Crystal record: LaAsS3 (P21/m)

The starting structure is that of LaBO3 (P2_1/m), with O replaced by S and B replaced by As.

How was it computed?
Structure relaxed by PBE in the program VASP. Also run on that structure: the hybrid PBEsol0 (VASP) and r2SCAN (VASP). Relaxed separately: the machine-learned potential PET-MAD-S 1.6.

Computing times, on virtual CPUs of a shared server
Method | k-points | One run
PBE (VASP) | 5×4×4 | 3.8 min on 1 CPU
r2SCAN (VASP) | 5×4×4 | 3.5 min on 4 CPUs
PBEsol0 (VASP) | 3×2×2 | 4.4 min on 4 CPUs
PET-MAD-S 1.6 | n/a | under 1 s on 1 CPU
One run is the wall time to compute the 10-atom cell from scratch, at fixed geometry with those k-points, plus any analysis of its bands, orbitals and charges, which differs between methods.

A machine-learned potential finds that this structure, once disturbed, distorts and gains at least 11 meV per atom. The PBEsol0 k-mesh misses a band edge, which was reached by a step of 0.42 eV along the PBE bands. The formation energy's elemental references include the S8 molecule.

Where are the atoms?
Monoclinic, P21/m (No. 11), with a = 5.385 Å, b = 6.476 Å, c = 6.894 Å, β = 105.7°
S 4f (0.201, 0.018, 0.838), 2e (0.347, 1/4, 0.377)
As 2e (0.074, 3/4, 0.625)
La 2e (0.313, 3/4, 0.208)

What does the calculation predict?
Property | Method and value
Band gap (eV) | PBE gives 1.36, PBEsol0 gives 2.89, r2SCAN gives 1.70
Formation energy (eV/atom) | PBE gives −1.161, PET-MAD-S 1.6 gives −1.403
Volume per atom (Å³) | PBE gives 23.15, PET-MAD-S 1.6 gives 23.01
Harmonic-mean electron mass (m_e) | PBE gives 0.438
Harmonic-mean hole mass (m_e) | PBE gives 0.71

In PBE the gap is direct; the valence edge is mainly S p. The hybrid HSE06@PBE in the program GPAW has no result, as it didn't converge within the allowed steps.

What is known of its stability?
At 0 K, PET-MAD-S 1.6 finds it unstable against strain.